Crystal record: SrSnP2O8 (P-3)

SrSnP2O8 was derived from SrHfP2O8 (P-3) by replacing Hf by Sn.

Method
The geometry is from PBEsol (our DFT code, 420 eV cutoff) under symmetry constraints. Values from the hybrid HSE06 (our DFT code) and the hybrid HISS+SOC (our DFT code) follow a separate relaxation.

Computing times, on virtual CPUs of a shared AMD EPYC server
Method | k-points | One run
PBEsol (our DFT code) | 5×5×3 | 17 s on 1 CPU
r2SCAN (VASP) | 5×5×3 | not given
HSE06 (our DFT code) | 3×3×2 | 44 s on 1 CPU
HISS+SOC (our DFT code) | 3×3×2 | 2.3 min on 2 CPUs
One run is the wall time to compute the 12-atom cell from scratch, at fixed geometry with those k-points, plus any analysis of its bands, orbitals and charges, which differs between methods. Semilocal runs correct the energies, forces and stresses of HSE06 (our DFT code) and HISS+SOC (our DFT code) for a coarse k-mesh, and a single run's time leaves them out.

The formation energy's elemental references include orthorhombic P. HISS is a doubly range-separated hybrid on PBE, with exact exchange only at middle range. The HSE06 k-mesh is coarse, which can put its gap about 0.05 eV off.

Properties
Property | PBEsol | HSE06 | HISS+SOC
Band gap (eV) | 3.86 | 5.90 | 7.24
Formation energy (eV/atom) | −2.406 | −2.433 | n/a
Volume per atom (Å³) | 12.73 | 13.06 | 12.88
Mean static permittivity | 17.4 | n/a | n/a
Bulk modulus (GPa) | 52 | 50 | 51
Harmonic-mean electron mass (m_e) | 0.597 | 0.576 | 0.580

In PBEsol the gap is indirect; the valence edge is mainly O p; the conduction edge is mainly Sn s and O s.

Experiment
A sample of this composition has been made, with a cell that fits C2/c (Zhao et al., 2009).

Stability
At 0 K, PBEsol finds it unstable, with imaginary vibration at the zone centre (down to 40i cm⁻¹), though r2SCAN in the program VASP finds no imaginary vibration at the zone centre.

Structure
data_SrSnP2O8
_symmetry_space_group_name_H-M 'P-3'
_symmetry_Int_Tables_number 147
_cell_length_a 4.867
_cell_length_b 4.867
_cell_length_c 7.449
_cell_angle_alpha 90
_cell_angle_beta 90
_cell_angle_gamma 120
loop_
_atom_site_label
_atom_site_fract_x
_atom_site_fract_y
_atom_site_fract_z
O1 0.3333 0.6667 0.0542
O2 0.0536 0.3461 0.3256
P1 0.3333 0.6667 0.2575
Sr1 0 0 0
Sn1 0 0 0.5